Relaxed structures: MnFePtCo

Films of MnFePtCo with (110) faces were cut to different thicknesses. Each has the bulk's composition, and bare surfaces. The in-plane lattice was held at the bulk's, and all atoms relaxed.

MnFePtCo (P4mm), spin-polarized, relaxed in PBE (Quantum ESPRESSO):
{"group": "P4mm", "cell": {"a": 2.915, "c": 6.253}, "sites": [["Co", "1b", 0.5, 0.5, 0.7417], ["Fe", "1a", 0, 0, 0.5264], ["Mn", "1a", 0, 0, 0.978], ["Pt", "1b", 0.5, 0.5, 0.2539]]}

The (110) surface of MnFePtCo (P4mm), 4.1 Å film, spin-polarized, relaxed in PBE (Quantum ESPRESSO):
8
Lattice="6.2532 0 0 0 4.1229 0 0 0 15.0413" pbc="T T F"
Mn 0.089 2.061 6.44
Pt 4.645 0 6.537
Fe 2.975 2.061 6.498
Co 1.67 0 6.621
Co 1.67 2.061 8.42
Fe 2.975 0 8.543
Pt 4.645 2.061 8.505
Mn 0.089 0 8.601

The (110) surface of MnFePtCo (P4mm), 6.1 Å film, spin-polarized, relaxed in PBE (Quantum ESPRESSO):
12
Lattice="6.2532 0 0 0 4.1229 0 0 0 17.0825" pbc="T T F"
Mn 0.095 2.061 6.362
Pt 4.63 0 6.532
Fe 2.964 2.061 6.5
Co 1.683 0 6.603
Mn 0.119 0 8.541
Fe 2.969 0 8.541
Co 1.601 2.061 8.541
Pt 4.708 2.061 8.541
Co 1.683 0 10.479
Pt 4.63 0 10.551
Fe 2.964 2.061 10.583
Mn 0.095 2.061 10.721

The (110) surface of MnFePtCo (P4mm), 8.2 Å film, spin-polarized, relaxed in PBE (Quantum ESPRESSO):
16
Lattice="6.2532 0 0 0 4.1229 0 0 0 19.1238" pbc="T T F"
Mn 0.1 2.061 6.327
Pt 4.626 0 6.526
Fe 2.975 2.061 6.465
Co 1.7 0 6.607
Mn 0.115 0 8.491
Fe 2.962 0 8.534
Co 1.606 2.061 8.52
Pt 4.678 2.061 8.52
Co 1.606 0 10.604
Pt 4.678 0 10.604
Mn 0.115 2.061 10.633
Fe 2.962 2.061 10.59
Co 1.7 2.061 12.517
Pt 4.626 2.061 12.598
Fe 2.975 0 12.659
Mn 0.1 0 12.796
